Relaxed structures: PbSnO3

In PbSnO3, one Sn atom in 8 was replaced by Al, Sb or Bi. All runs used one cell of 40 atoms, in which the atoms and the lattice relaxed.

Al substituting for Sn in PbSnO3 (R-3), 1 in 8, relaxed in r2SCAN:
{"group": "R3", "cell": {"a": 10.786, "c": 20.02}, "sites": [["Al", "3a", 0, 0, 0.3325], ["O", "9b", 0.0009, 0.6817, 0.0569], ["O", "9b", 0.0016, 0.8176, 0.944], ["O", "9b", 0.0038, 0.1855, 0.0563], ["O", "9b", 0.0119, 0.1674, 0.7233], ["O", "9b", 0.0133, 0.8461, 0.6119], ["O", "9b", 0.0149, 0.3481, 0.6098], ["O", "9b", 0.1548, 0.0117, 0.3852], ["O", "9b", 0.155, 0.1445, 0.2793], ["Pb", "3a", 0, 0, 0.1111], ["Pb", "3a", 0, 0, 0.8881], ["Pb", "9b", 0.0067, 0.5054, 0.8905], ["Pb", "9b", 0.0124, 0.5041, 0.1098], ["Sn", "3a", 0, 0, 0.6678], ["Sn", "9b", 0.167, 0.3346, 0.6676], ["Sn", "9b", 0.1703, 0.8288, 0.9991]]}

Al substituting for Sn in PbSnO3 (R-3), 1 in 8, relaxed in PBEsol (doubtful: it relaxed to a cell whose proportions differ from the given one's by over 8%):
{"group": "R3", "cell": {"a": 10.88, "c": 18.596}, "sites": [["Al", "3a", 0, 0, 0.3322], ["O", "9b", 0.0004, 0.8151, 0.9396], ["O", "9b", 0.0022, 0.6841, 0.062], ["O", "9b", 0.0049, 0.1889, 0.0617], ["O", "9b", 0.0136, 0.1661, 0.7286], ["O", "9b", 0.0165, 0.8482, 0.6072], ["O", "9b", 0.0179, 0.35, 0.6051], ["O", "9b", 0.1545, 0.1419, 0.2735], ["O", "9b", 0.1549, 0.0138, 0.3887], ["Pb", "3a", 0, 0, 0.1189], ["Pb", "3a", 0, 0, 0.8809], ["Pb", "9b", 0.0059, 0.5046, 0.8833], ["Pb", "9b", 0.0131, 0.5036, 0.1169], ["Sn", "3a", 0, 0, 0.667], ["Sn", "9b", 0.1669, 0.3346, 0.669], ["Sn", "9b", 0.1703, 0.8286, 0.9981]]}

Al substituting for Sn in PbSnO3 (R-3), 1 in 8, relaxed in r2SCAN+rVV10:
{"group": "R3", "cell": {"a": 10.808, "c": 18.741}, "sites": [["Al", "3a", 0, 0, 0.3323], ["O", "9b", 0.0009, 0.8161, 0.9403], ["O", "9b", 0.0017, 0.683, 0.0609], ["O", "9b", 0.0047, 0.1877, 0.0605], ["O", "9b", 0.0128, 0.1666, 0.7276], ["O", "9b", 0.0154, 0.8475, 0.6082], ["O", "9b", 0.0166, 0.3492, 0.606], ["O", "9b", 0.1547, 0.1431, 0.2746], ["O", "9b", 0.1549, 0.013, 0.3883], ["Pb", "3a", 0, 0, 0.1186], ["Pb", "3a", 0, 0, 0.8809], ["Pb", "9b", 0.0059, 0.5047, 0.8834], ["Pb", "9b", 0.0131, 0.5039, 0.1169], ["Sn", "3a", 0, 0, 0.6673], ["Sn", "9b", 0.1669, 0.3346, 0.6686], ["Sn", "9b", 0.1703, 0.8285, 0.9983]]}

Sb substituting for Sn in PbSnO3 (R-3), 1 in 8, relaxed in r2SCAN:
{"group": "R3", "cell": {"a": 10.889, "c": 20.027}, "sites": [["O", "9b", 0, 0.8191, 0.9444], ["O", "9b", 0.0004, 0.1826, 0.0565], ["O", "9b", 0.0005, 0.6811, 0.0558], ["O", "9b", 0.015, 0.3475, 0.6106], ["O", "9b", 0.0154, 0.1661, 0.7228], ["O", "9b", 0.0157, 0.8487, 0.6103], ["O", "9b", 0.1642, 0.1505, 0.2773], ["O", "9b", 0.1647, 0.0135, 0.3892], ["Pb", "3a", 0, 0, 0.1115], ["Pb", "3a", 0, 0, 0.8879], ["Pb", "9b", 0.1676, 0.3374, 0.2203], ["Pb", "9b", 0.168, 0.8301, 0.4465], ["Sb", "3a", 0, 0, 0.3336], ["Sn", "3a", 0, 0, 0.6661], ["Sn", "9b", 0.0005, 0.5, 0.6663], ["Sn", "9b", 0.1665, 0.8331, 0.6671]]}

Sb substituting for Sn in PbSnO3 (R-3), 1 in 8, relaxed in PBEsol:
{"group": "R3", "cell": {"a": 10.973, "c": 18.934}, "sites": [["O", "9b", 0.0008, 0.6833, 0.0596], ["O", "9b", 0.0009, 0.1841, 0.0601], ["O", "9b", 0.0168, 0.1653, 0.7265], ["O", "9b", 0.0171, 0.3491, 0.6068], ["O", "9b", 0.018, 0.8502, 0.6062], ["O", "9b", 0.151, 0.6676, 0.6071], ["O", "9b", 0.1648, 0.1499, 0.2736], ["O", "9b", 0.1673, 0.0168, 0.3939], ["Pb", "3a", 0, 0, 0.1167], ["Pb", "3a", 0, 0, 0.8829], ["Pb", "9b", 0.1674, 0.3368, 0.2148], ["Pb", "9b", 0.1682, 0.8306, 0.4516], ["Sb", "3a", 0, 0, 0.3346], ["Sn", "3a", 0, 0, 0.6651], ["Sn", "9b", 0.0001, 0.5001, 0.3344], ["Sn", "9b", 0.0009, 0.5004, 0.6657]]}

Sb substituting for Sn in PbSnO3 (R-3), 1 in 8, relaxed in r2SCAN+rVV10:
{"group": "R3", "cell": {"a": 10.889, "c": 19.078}, "sites": [["O", "9b", 0.0009, 0.184, 0.0595], ["O", "9b", 0.0011, 0.682, 0.0586], ["O", "9b", 0.016, 0.3481, 0.6077], ["O", "9b", 0.0161, 0.1657, 0.7258], ["O", "9b", 0.0167, 0.8493, 0.6073], ["O", "9b", 0.1517, 0.6669, 0.6082], ["O", "9b", 0.1632, 0.1489, 0.2744], ["O", "9b", 0.1644, 0.0145, 0.392], ["Pb", "3a", 0, 0, 0.1169], ["Pb", "3a", 0, 0, 0.8825], ["Pb", "9b", 0.1675, 0.3374, 0.2146], ["Pb", "9b", 0.168, 0.8302, 0.4521], ["Sb", "3a", 0, 0, 0.334], ["Sn", "3a", 0, 0, 0.6656], ["Sn", "9b", 0, 0.5002, 0.3343], ["Sn", "9b", 0.0003, 0.4998, 0.6658]]}

Bi substituting for Sn in PbSnO3 (R-3), 1 in 8, spin-polarized, relaxed in r2SCAN:
{"group": "R3", "cell": {"a": 10.963, "c": 20.152}, "sites": [["Bi", "3a", 0, 0, 0.3351], ["O", "9b", 0.0146, 0.6669, 0.7216], ["O", "9b", 0.0153, 0.3472, 0.6115], ["O", "9b", 0.0161, 0.8493, 0.6105], ["O", "9b", 0.0164, 0.1656, 0.722], ["O", "9b", 0.1554, 0.6689, 0.6112], ["O", "9b", 0.156, 0.4871, 0.7218], ["O", "9b", 0.1701, 0.4854, 0.0596], ["O", "9b", 0.1731, 0.6851, 0.9417], ["Pb", "3a", 0, 0, 0.1111], ["Pb", "3a", 0, 0, 0.8894], ["Pb", "9b", 0.1686, 0.3376, 0.222], ["Pb", "9b", 0.1698, 0.8289, 0.4446], ["Sn", "3a", 0, 0, 0.6655], ["Sn", "9b", 0.0003, 0.5004, 0.3335], ["Sn", "9b", 0.0056, 0.5024, 0.6663]]}

Bi substituting for Sn in PbSnO3 (R-3), 1 in 8, spin-polarized, relaxed in PBEsol:
{"group": "R3", "cell": {"a": 11.044, "c": 18.869}, "sites": [["Bi", "3a", 0, 0, 0.3379], ["O", "9b", 0.0008, 0.6837, 0.0592], ["O", "9b", 0.0177, 0.8501, 0.6056], ["O", "9b", 0.018, 0.3487, 0.6068], ["O", "9b", 0.0185, 0.1649, 0.7259], ["O", "9b", 0.153, 0.669, 0.6065], ["O", "9b", 0.1544, 0.4858, 0.7257], ["O", "9b", 0.1705, 0.4835, 0.0653], ["O", "9b", 0.1762, 0.1556, 0.2715], ["Pb", "3a", 0, 0, 0.1173], ["Pb", "3a", 0, 0, 0.8833], ["Pb", "9b", 0.1677, 0.8321, 0.2154], ["Pb", "9b", 0.1703, 0.828, 0.4511], ["Sn", "3a", 0, 0, 0.6639], ["Sn", "9b", 0.0004, 0.501, 0.3339], ["Sn", "9b", 0.0055, 0.5018, 0.6656]]}

Bi substituting for Sn in PbSnO3 (R-3), 1 in 8, spin-polarized, relaxed in r2SCAN+rVV10:
{"group": "R3", "cell": {"a": 10.975, "c": 18.969}, "sites": [["Bi", "3a", 0, 0, 0.3369], ["O", "9b", 0.0007, 0.6827, 0.0584], ["O", "9b", 0.0168, 0.8494, 0.6066], ["O", "9b", 0.0172, 0.3481, 0.6077], ["O", "9b", 0.0175, 0.1651, 0.7253], ["O", "9b", 0.1543, 0.669, 0.6076], ["O", "9b", 0.1552, 0.4864, 0.7252], ["O", "9b", 0.1699, 0.484, 0.0639], ["O", "9b", 0.1761, 0.6869, 0.9384], ["Pb", "3a", 0, 0, 0.1178], ["Pb", "3a", 0, 0, 0.8831], ["Pb", "9b", 0.1679, 0.3361, 0.2152], ["Pb", "9b", 0.17, 0.8281, 0.4513], ["Sn", "3a", 0, 0, 0.6643], ["Sn", "9b", 0.0004, 0.5009, 0.334], ["Sn", "9b", 0.0057, 0.502, 0.6657]]}
